Relaxed structures: ZrRuSb

In ZrRuSb, every Zr atom was replaced by Nb or Ta. Each began in the structure of ZrRuSb, and the atoms and the lattice relaxed within its symmetry.

ZrRuSb (F-43m), relaxed in PBEsol (VASP):
{"group": "F-43m", "cell": {"a": 6.271}, "sites": [["Ru", "4d", 0.25, 0.25, 0.75], ["Sb", "4b", 0, 0, 0.5], ["Zr", "4a", 0, 0, 0]]}

ZrRuSb (F-43m), relaxed in LDA (GPAW):
{"group": "F-43m", "cell": {"a": 6.216}, "sites": [["Ru", "4d", 0.25, 0.25, 0.75], ["Sb", "4b", 0, 0, 0.5], ["Zr", "4a", 0, 0, 0]]}

ZrRuSb (F-43m), relaxed in TPSS (VASP):
{"group": "F-43m", "cell": {"a": 6.311}, "sites": [["Ru", "4d", 0.25, 0.25, 0.75], ["Sb", "4b", 0, 0, 0.5], ["Zr", "4a", 0, 0, 0]]}

NbRuSb (F-43m), relaxed in TPSS (VASP):
{"group": "F-43m", "cell": {"a": 6.171}, "sites": [["Nb", "4a", 0, 0, 0], ["Ru", "4d", 0.25, 0.25, 0.75], ["Sb", "4b", 0, 0, 0.5]]}

TaRuSb (F-43m), relaxed in TPSS (VASP):
{"group": "F-43m", "cell": {"a": 6.156}, "sites": [["Ru", "4d", 0.25, 0.25, 0.75], ["Sb", "4b", 0, 0, 0.5], ["Ta", "4a", 0, 0, 0]]}

TaRuSb (F-43m), held on the lattice of ZrRuSb, relaxed in PBEsol (VASP):
{"group": "F-43m", "cell": {"a": 6.271}, "sites": [["Ru", "4d", 0.25, 0.25, 0.75], ["Sb", "4b", 0, 0, 0.5], ["Ta", "4a", 0, 0, 0]]}

TaRuSb (F-43m), held on the lattice of ZrRuSb, relaxed in LDA (GPAW):
{"group": "F-43m", "cell": {"a": 6.216}, "sites": [["Ru", "4d", 0.25, 0.25, 0.75], ["Sb", "4b", 0, 0, 0.5], ["Ta", "4a", 0, 0, 0]]}

TaRuSb (F-43m), held on the lattice of ZrRuSb, relaxed in TPSS (VASP):
{"group": "F-43m", "cell": {"a": 6.311}, "sites": [["Ru", "4d", 0.25, 0.25, 0.75], ["Sb", "4b", 0, 0, 0.5], ["Ta", "4a", 0, 0, 0]]}
